HfZrTiNi4As4 (Pm)

The starting structure is a calculated one from the Open Quantum Materials Database.

Method
The geometry is from r2SCAN (VASP, 450 eV cutoff) under symmetry constraints. Single-point runs followed with the hybrid HSE06 (VASP) and BEEF-vdW (VASP). Values from the machine-learned potential SevenNet-0 follow a separate relaxation.

Computing times, on virtual CPUs of a shared Intel Xeon server
Method | k-points | One run
r2SCAN (VASP) | 5×9×5 | not given
r2SCAN (GPAW) | 5×9×5 | 11 min on 8 CPUs
BEEF-vdW (VASP) | 5×9×5 | not given
HSE06 (VASP) | 6×10×6 | not given
SevenNet-0 | n/a | under 1 s on 1 CPU
One run is the wall time to compute the 11-atom cell from scratch, at fixed geometry with those k-points, plus any analysis of its bands, orbitals and charges, which differs between methods. HSE06 (VASP) takes its exact exchange from every second k-point along each axis.

The properties listed below are for a state with no moment on Ni. HSE06 tends to make a metal's bands too wide and its moments too large, so a GGA is often nearer to measurement. BEEF-vdW is a GGA with nonlocal correlation for dispersion forces, fitted with surface chemistry in mind. The density of states is a broadened average over interpolated bands, and can be 20% or more from the value at the Fermi level itself. A review of the runs doubts the density of states, as the average over energy may be far from the value at the Fermi level itself, and can even change the other way.

Structure
The crystal is monoclinic (Pm). Its primitive cell in POSCAR format:
HfZrTiNi4As4
1.0
6.2932 0 -0.0023
0 3.7565 0
-0.0052 0 7.1634
Ti Ni As Zr Hf
1 4 4 1 1
Direct
0.4457 0.5 0.4915
0.618 0 0.75
0.1012 0 0.3668
0.8456 0.5 0.2475
0.324 0.5 0.8724
0.7106 0 0.4112
0.2439 0 0.682
0.6934 0.5 0.9425
0.2391 0.5 0.1937
0.9376 0.5 0.6207
0.9982 0 0.0006

Stability
At 0 K, SevenNet-0 finds no imaginary vibration in a supercell of 44 atoms.

Properties
Property | Method and value
Formation energy (eV/atom) | r2SCAN gives −0.823, SevenNet-0 gives −0.768
Volume per atom (Å³) | r2SCAN gives 15.40, SevenNet-0 gives 15.76
Bulk modulus (GPa) | SevenNet-0 gives 125
Density of states within 0.4 eV of E_F (states/eV per atom) | r2SCAN gives 0.37, HSE06 gives 0.20, BEEF-vdW gives 0.42

It has no band gap in r2SCAN, and the states at the Fermi level are mainly Ni d and Ti d. It has none in HSE06 either.